Monoclinic Mg3Zn2S3Se2 from first principles

Mg3Zn2S3Se2 was modelled from Cd3Zn2S3Se2 (Cm; itself made from CdS by substitution) by replacing Cd by Mg.

Method
Structure relaxed by r2SCAN in the program VASP. Relaxed separately: PBEsol (VASP) and the machine-learned potential PET-OMat-S.

Computing times, on virtual CPUs of a shared server
Method | k-points | One run
r2SCAN (VASP) | 7×7×7 | not given
r2SCAN (GPAW) | 7×7×7 | 27 min on 8 CPUs
PBEsol (VASP) | 7×7×7 | not given
PET-OMat-S | n/a | under 1 s on 1 CPU
One run is the wall time to compute the 10-atom cell from scratch, at fixed geometry with those k-points, plus any analysis of its bands, orbitals and charges, which differs between methods.

The formation energy's elemental references include the S8 molecule.

Structure
The crystal is monoclinic, Cm (No. 8), with a = 13.272 Å, b = 3.997 Å, c = 9.803 Å, β = 119.5°. Its sites are S 2a (0.7937, 0, 0.430), 2a (0.9955, 0, 0.251), 2a (0.2092, 0, 0.060); Zn 2a (0.2021, 0, 0.816), 2a (0.8021, 0, 0.196); Se 2a (0.3969, 0, 0.847), 2a (0.6042, 0, 0.661); Mg 2a (0.0081, 0, 0.010), 2a (0.3903, 0, 0.583), 2a (0.5979, 0, 0.396).

Properties
Property | r2SCAN | PBEsol | PET-OMat-S
Band gap (eV) | 2.92 | 2.21 | n/a
Formation energy (eV/atom) | −1.301 | −1.084 | −1.105
Volume per atom (Å³) | 22.64 | 22.47 | 23.32
Bulk modulus (GPa) | n/a | n/a | 55
Harmonic-mean electron mass (m_e) | 0.222 | 0.189 | n/a

In r2SCAN the gap is nearly direct; the valence edge is mainly Se p; the conduction edge is mainly Zn s and S s. Local-orbital PBE in the program CP2K has no result, as its relaxation didn't settle in 14 steps.

Stability
At 0 K, PET-OMat-S finds no imaginary vibration in a supercell of 80 atoms.